Relaxed structures: Cu2AgSn

Biaxial strain was applied to Cu2AgSn in the (001) plane. Positive strain is tensile. The atoms and the rest of the lattice relaxed, so that the only stress is the imposed one.

Cu2AgSn (Fm-3m), +0.75% biaxial strain in the (001) plane, relaxed in r2SCAN (VASP):
{"group": "I4/mmm", "cell": {"a": 4.491, "c": 6.228}, "sites": [["Ag", "2b", 0, 0, 0.5], ["Cu", "4d", 0, 0.5, 0.25], ["Sn", "2a", 0, 0, 0]]}

Cu2AgSn (Fm-3m), +0.75% biaxial strain in the (001) plane, relaxed in PBEsol (VASP):
{"group": "I4/mmm", "cell": {"a": 4.459, "c": 6.175}, "sites": [["Ag", "2b", 0, 0, 0.5], ["Cu", "4d", 0, 0.5, 0.25], ["Sn", "2a", 0, 0, 0]]}

Cu2AgSn (Fm-3m), +0.75% biaxial strain in the (001) plane, relaxed in WC (SIESTA):
{"group": "I4/mmm", "cell": {"a": 4.464, "c": 6.186}, "sites": [["Ag", "2b", 0, 0, 0.5], ["Cu", "4d", 0, 0.5, 0.25], ["Sn", "2a", 0, 0, 0]]}

Cu2AgSn (Fm-3m), +1.5% biaxial strain in the (001) plane, relaxed in r2SCAN (VASP):
{"group": "I4/mmm", "cell": {"a": 4.525, "c": 6.137}, "sites": [["Ag", "2b", 0, 0, 0.5], ["Cu", "4d", 0, 0.5, 0.25], ["Sn", "2a", 0, 0, 0]]}

Cu2AgSn (Fm-3m), +1.5% biaxial strain in the (001) plane, relaxed in PBEsol (VASP):
{"group": "I4/mmm", "cell": {"a": 4.492, "c": 6.081}, "sites": [["Ag", "2b", 0, 0, 0.5], ["Cu", "4d", 0, 0.5, 0.25], ["Sn", "2a", 0, 0, 0]]}

Cu2AgSn (Fm-3m), +1.5% biaxial strain in the (001) plane, relaxed in WC (SIESTA):
{"group": "I4/mmm", "cell": {"a": 4.497, "c": 6.103}, "sites": [["Ag", "2b", 0, 0, 0.5], ["Cu", "4d", 0, 0.5, 0.25], ["Sn", "2a", 0, 0, 0]]}

Cu2AgSn (Fm-3m), +2.25% biaxial strain in the (001) plane, relaxed in r2SCAN (VASP):
{"group": "I4/mmm", "cell": {"a": 4.558, "c": 6.048}, "sites": [["Ag", "2b", 0, 0, 0.5], ["Cu", "4d", 0, 0.5, 0.25], ["Sn", "2a", 0, 0, 0]]}

Cu2AgSn (Fm-3m), +2.25% biaxial strain in the (001) plane, relaxed in PBEsol (VASP):
{"group": "I4/mmm", "cell": {"a": 4.525, "c": 5.995}, "sites": [["Ag", "2b", 0, 0, 0.5], ["Cu", "4d", 0, 0.5, 0.25], ["Sn", "2a", 0, 0, 0]]}

Cu2AgSn (Fm-3m), +2.25% biaxial strain in the (001) plane, relaxed in WC (SIESTA):
{"group": "I4/mmm", "cell": {"a": 4.53, "c": 6.021}, "sites": [["Ag", "2b", 0, 0, 0.5], ["Cu", "4d", 0, 0.5, 0.25], ["Sn", "2a", 0, 0, 0]]}

Cu2AgSn (Fm-3m), +2.25% biaxial strain in the (001) plane, other dimensions held, relaxed in r2SCAN (VASP):
{"group": "I4/mmm", "cell": {"a": 4.558, "c": 6.304}, "sites": [["Ag", "2b", 0, 0, 0.5], ["Cu", "4d", 0, 0.5, 0.25], ["Sn", "2a", 0, 0, 0]]}

Cu2AgSn (Fm-3m), +2.25% biaxial strain in the (001) plane, other dimensions held, relaxed in PBEsol (VASP):
{"group": "I4/mmm", "cell": {"a": 4.525, "c": 6.259}, "sites": [["Ag", "2b", 0, 0, 0.5], ["Cu", "4d", 0, 0.5, 0.25], ["Sn", "2a", 0, 0, 0]]}

Cu2AgSn (Fm-3m), +2.25% biaxial strain in the (001) plane, other dimensions held, relaxed in WC (SIESTA):
{"group": "I4/mmm", "cell": {"a": 4.53, "c": 6.265}, "sites": [["Ag", "2b", 0, 0, 0.5], ["Cu", "4d", 0, 0.5, 0.25], ["Sn", "2a", 0, 0, 0]]}
